Crystal record: Cs4Au4I3Br9 (Amm2)

Cs4Au4I3Br9 was built from CsAuBr3 (I4/mmm) by replacing 25% of the Br by I in an ordered pattern.

How was it computed?
VASP relaxed the cell in r2SCAN, with PBE PAW potentials (Br, I, Cs_sv, Au), a 450 eV cutoff, Gaussian smearing of 0.02 eV. A copy was also relaxed with PBEsol (GPAW).

Computing times, on virtual CPUs of a shared Intel Xeon server
Method | k-points | One run
r2SCAN (VASP) | 3×3×2 | not given
r2SCAN (GPAW) | 3×3×2 | 11 min on 8 CPUs
PBEsol (GPAW) | 3×3×2 | 10 min on 6 CPUs
SCAN (VASP) | 3×3×2 | not given
One run is the wall time to compute the 20-atom cell from scratch, at fixed geometry with those k-points, plus any analysis of its bands, orbitals and charges, which differs between methods.

Spin-orbit coupling is left out of the properties listed below, though the crystal holds I. The formation energy's elemental references include the Br2 molecule and the I2 molecule.

Where are the atoms?
The crystal is orthorhombic (Amm2). Its primitive cell in POSCAR format:
Cs4Au4I3Br9
1.0
0.0108 -7.9692 0
-7.9692 0.0108 0
0 0 -11.5794
Br I Cs Au
9 3 4 4
Direct
0.001 0.001 0.713
0.5017 0.5017 0.211
0.2164 0.7778 0
0.001 0.001 0.287
0.5017 0.5017 0.789
0.7189 0.7189 0.5
0.7778 0.2164 0
0.2812 0.2812 0.5
0.7677 0.7677 0
0.7447 0.2552 0.5
0.2344 0.2344 0
0.2552 0.7447 0.5
0.9925 0.5084 0.7537
0.5084 0.9925 0.2463
0.5084 0.9925 0.7537
0.9925 0.5084 0.2463
0.9957 0.9957 0
0.4998 0.4998 0.5
0.0007 0.0007 0.5
0.5004 0.5004 0

What does the calculation predict?
Method | Band gap (eV) | Formation energy (eV/atom) | Volume per atom (Å³)
r2SCAN | 0.16 | −1.117 | 36.77
PBEsol | 0.00 | −1.003 | 34.81

The r2SCAN gap is so narrow that the bands may be crossed or inverted. With 4×4×3 k-points in place of 3×3×2, r2SCAN gives a band gap of 0.11 eV.

What is known of its stability?
At 0 K, the machine-learned potential PET-MAD-S 1.6 finds no imaginary vibration in a supercell of 80 atoms.